Relaxed structures: ScCuOS

In ScCuOS, one O atom in 8 was replaced by N, Cl or Se. All runs used one cell of 32 atoms, in which the atoms and the lattice relaxed.

ScCuOS (R-3m), relaxed in r2SCAN+D3(BJ)-ATM:
{"group": "R-3m", "cell": {"a": 3.614, "c": 28.557}, "sites": [["Cu", "6c", 0, 0, 0.1919], ["O", "6c", 0, 0, 0.3055], ["S", "6c", 0, 0, 0.1074], ["Sc", "6c", 0, 0, 0.3787]]}

N substituting for O in ScCuOS (R-3m), 1 in 8, relaxed in r2SCAN:
{"group": "R3m", "cell": {"a": 7.238, "c": 29.067}, "sites": [["Cu", "3a", 0, 0, 0.1931], ["Cu", "3a", 0, 0, 0.807], ["Cu", "9b", 0.0015, 0.5007, 0.8069], ["Cu", "9b", 0.0026, 0.5013, 0.1931], ["N", "3a", 0, 0, 0.6942], ["O", "3a", 0, 0, 0.3049], ["O", "9b", 0.1691, 0.3381, 0.0278], ["O", "9b", 0.1712, 0.3424, 0.6379], ["S", "3a", 0, 0, 0.1087], ["S", "3a", 0, 0, 0.8907], ["S", "9b", 0.0005, 0.5003, 0.8922], ["S", "9b", 0.0014, 0.5007, 0.1092], ["Sc", "3a", 0, 0, 0.3774], ["Sc", "3a", 0, 0, 0.6239], ["Sc", "9b", 0.0006, 0.5003, 0.6223], ["Sc", "9b", 0.0071, 0.5035, 0.3773]]}

N substituting for O in ScCuOS (R-3m), 1 in 8, relaxed in PBEsol:
{"group": "R3m", "cell": {"a": 7.184, "c": 28.784}, "sites": [["Cu", "3a", 0, 0, 0.1931], ["Cu", "3a", 0, 0, 0.807], ["Cu", "9b", 0.0012, 0.5006, 0.8069], ["Cu", "9b", 0.0021, 0.5011, 0.1931], ["N", "3a", 0, 0, 0.6946], ["O", "3a", 0, 0, 0.3046], ["O", "9b", 0.1689, 0.3377, 0.028], ["O", "9b", 0.1708, 0.3415, 0.6377], ["S", "3a", 0, 0, 0.1088], ["S", "3a", 0, 0, 0.8908], ["S", "9b", 0.0004, 0.5002, 0.8921], ["S", "9b", 0.0011, 0.5006, 0.1092], ["Sc", "3a", 0, 0, 0.3776], ["Sc", "3a", 0, 0, 0.6238], ["Sc", "9b", 0.0004, 0.5002, 0.6221], ["Sc", "9b", 0.0068, 0.5034, 0.3775]]}

N substituting for O in ScCuOS (R-3m), 1 in 8, relaxed in r2SCAN+D3(BJ)-ATM:
{"group": "R3m", "cell": {"a": 7.212, "c": 28.95}, "sites": [["Cu", "3a", 0, 0, 0.193], ["Cu", "3a", 0, 0, 0.807], ["Cu", "9b", 0.1674, 0.3349, 0.5264], ["Cu", "9b", 0.1679, 0.3359, 0.1403], ["N", "3a", 0, 0, 0.3057], ["O", "3a", 0, 0, 0.6952], ["O", "9b", 0.0046, 0.5023, 0.3054], ["O", "9b", 0.0089, 0.5044, 0.6955], ["S", "3a", 0, 0, 0.1093], ["S", "3a", 0, 0, 0.8914], ["S", "9b", 0.1669, 0.3338, 0.4411], ["S", "9b", 0.1674, 0.3347, 0.2242], ["Sc", "3a", 0, 0, 0.3762], ["Sc", "3a", 0, 0, 0.6224], ["Sc", "9b", 0.1669, 0.3339, 0.7112], ["Sc", "9b", 0.1701, 0.3402, 0.9559]]}

Cl substituting for O in ScCuOS (R-3m), 1 in 8, spin-polarized, relaxed in r2SCAN:
{"group": "R3m", "cell": {"a": 7.376, "c": 28.894}, "sites": [["Cl", "3a", 0, 0, 0.3057], ["Cu", "3a", 0, 0, 0.1917], ["Cu", "3a", 0, 0, 0.8068], ["Cu", "9b", 0, 0.5, 0.8083], ["Cu", "9b", 0.008, 0.504, 0.1921], ["O", "3a", 0, 0, 0.6947], ["O", "9b", 0.0098, 0.5049, 0.3046], ["O", "9b", 0.0162, 0.5081, 0.695], ["S", "3a", 0, 0, 0.1089], ["S", "3a", 0, 0, 0.8878], ["S", "9b", 0.0002, 0.5001, 0.8914], ["S", "9b", 0.167, 0.334, 0.4414], ["Sc", "3a", 0, 0, 0.3916], ["Sc", "3a", 0, 0, 0.6217], ["Sc", "9b", 0.0503, 0.5252, 0.6202], ["Sc", "9b", 0.1692, 0.3383, 0.7107]]}

Cl substituting for O in ScCuOS (R-3m), 1 in 8, spin-polarized, relaxed in PBEsol:
{"group": "R3m", "cell": {"a": 7.319, "c": 28.546}, "sites": [["Cl", "3a", 0, 0, 0.3047], ["Cu", "3a", 0, 0, 0.1914], ["Cu", "3a", 0, 0, 0.8066], ["Cu", "9b", 0.0064, 0.5032, 0.1926], ["Cu", "9b", 0.1672, 0.3345, 0.141], ["O", "3a", 0, 0, 0.6951], ["O", "9b", 0.0097, 0.5048, 0.3045], ["O", "9b", 0.0113, 0.5056, 0.6953], ["S", "3a", 0, 0, 0.1086], ["S", "3a", 0, 0, 0.888], ["S", "9b", 0.0011, 0.5006, 0.8913], ["S", "9b", 0.1675, 0.3349, 0.4418], ["Sc", "3a", 0, 0, 0.391], ["Sc", "3a", 0, 0, 0.6215], ["Sc", "9b", 0.0488, 0.5244, 0.62], ["Sc", "9b", 0.1693, 0.3386, 0.7111]]}

Cl substituting for O in ScCuOS (R-3m), 1 in 8, spin-polarized, relaxed in r2SCAN+D3(BJ)-ATM:
{"group": "R3m", "cell": {"a": 7.346, "c": 28.784}, "sites": [["Cl", "3a", 0, 0, 0.3052], ["Cu", "3a", 0, 0, 0.1915], ["Cu", "3a", 0, 0, 0.8069], ["Cu", "9b", 0, 0.5, 0.8083], ["Cu", "9b", 0.0073, 0.5036, 0.192], ["O", "3a", 0, 0, 0.695], ["O", "9b", 0.0102, 0.5051, 0.3047], ["O", "9b", 0.0139, 0.5069, 0.6952], ["S", "3a", 0, 0, 0.1087], ["S", "3a", 0, 0, 0.8878], ["S", "9b", 0.0002, 0.5001, 0.8914], ["S", "9b", 0.1671, 0.3343, 0.4414], ["Sc", "3a", 0, 0, 0.391], ["Sc", "3a", 0, 0, 0.6215], ["Sc", "9b", 0.05, 0.525, 0.6201], ["Sc", "9b", 0.1689, 0.3378, 0.711]]}

Se substituting for O in ScCuOS (R-3m), 1 in 8, relaxed in r2SCAN:
32
Lattice="-4.0779 6.4775 0.1916 -3.571 -6.1848 0 -0.4147 4.3627 9.6985" pbc="T T T"
O -1.377 0.789 0.613
O -3.882 -1.887 0.849
O -5.995 1.375 1.039
O -4.193 4.496 1.039
Sc -3.671 -4.063 1.255
Sc -1.893 -0.983 1.254
Sc -5.802 -0.779 1.429
Sc -4.391 2.529 1.936
S -3.988 0.278 3.187
S -2.239 3.306 3.187
S -6.15 3.545 3.431
S -4.169 6.527 3.373
Cu -1.937 1.111 4.015
Cu -3.942 -1.854 4.142
Cu -5.818 1.359 4.27
Cu -4.091 4.354 4.268
Cu -3.881 0.367 5.604
Cu -2.266 3.168 5.601
Cu -4.167 6.525 5.732
Cu -6.063 3.497 5.886
S -3.854 -1.904 6.507
S -1.872 1.075 6.493
S -5.757 1.291 6.588
S -4 4.335 6.587
Sc -2.007 5.276 8.251
Sc -4.298 2.475 8.494
Sc -6.401 5.685 8.597
Sc -4.556 8.877 8.596
O -3.943 0.421 8.815
O -2.341 3.195 8.815
O -6.252 3.604 9.062
Se -4.015 6.436 9.252

Se substituting for O in ScCuOS (R-3m), 1 in 8, relaxed in PBEsol:
32
Lattice="-4.0413 6.4233 0.1846 -3.5414 -6.1347 0 -0.404 4.3231 9.5958" pbc="T T T"
O -1.39 0.797 0.614
O -3.854 -1.87 0.857
O -5.94 1.357 1.024
O -4.149 4.459 1.024
Sc -3.642 -4.024 1.249
Sc -1.883 -0.976 1.249
Sc -5.751 -0.775 1.419
Sc -4.355 2.509 1.913
S -3.949 0.279 3.163
S -2.221 3.274 3.164
S -4.125 6.466 3.329
S -6.101 3.517 3.401
Cu -1.917 1.101 3.972
Cu -3.91 -1.837 4.072
Cu -5.76 1.355 4.211
Cu -4.059 4.304 4.21
Cu -3.846 0.336 5.56
Cu -2.22 3.155 5.559
Cu -4.117 6.461 5.669
Cu -5.998 3.458 5.826
S -3.811 -1.895 6.417
S -1.849 1.063 6.418
S -5.707 1.271 6.515
S -3.959 4.3 6.515
Sc -1.974 5.225 8.152
Sc -4.269 2.46 8.402
Sc -6.337 5.632 8.489
Sc -4.509 8.801 8.489
O -3.905 0.418 8.718
O -2.319 3.166 8.719
O -6.18 3.563 8.951
Se -3.971 6.378 9.141

Se substituting for O in ScCuOS (R-3m), 1 in 8, relaxed in r2SCAN+D3(BJ)-ATM:
32
Lattice="-4.052 6.4511 0.1792 -3.5596 -6.1668 0.0003 -0.3946 4.3387 9.6542" pbc="T T T"
O -1.377 0.79 0.618
O -3.869 -1.882 0.849
O -5.963 1.362 1.025
O -4.167 4.475 1.025
Sc -3.662 -4.046 1.257
Sc -1.892 -0.979 1.257
Sc -5.777 -0.782 1.42
Sc -4.363 2.514 1.917
S -3.952 0.271 3.163
S -2.215 3.282 3.163
S -4.129 6.488 3.344
S -6.115 3.524 3.408
Cu -1.913 1.103 4.004
Cu -3.925 -1.849 4.112
Cu -5.78 1.343 4.239
Cu -4.058 4.325 4.242
Cu -3.857 0.352 5.576
Cu -2.235 3.16 5.579
Cu -4.129 6.491 5.697
Cu -6.024 3.47 5.842
S -3.828 -1.905 6.47
S -1.857 1.069 6.463
S -5.726 1.276 6.554
S -3.975 4.313 6.554
Sc -1.976 5.247 8.211
Sc -4.266 2.457 8.448
Sc -6.347 5.648 8.54
Sc -4.511 8.832 8.538
O -3.912 0.408 8.773
O -2.315 3.177 8.773
O -6.199 3.574 9.005
Se -3.976 6.403 9.198
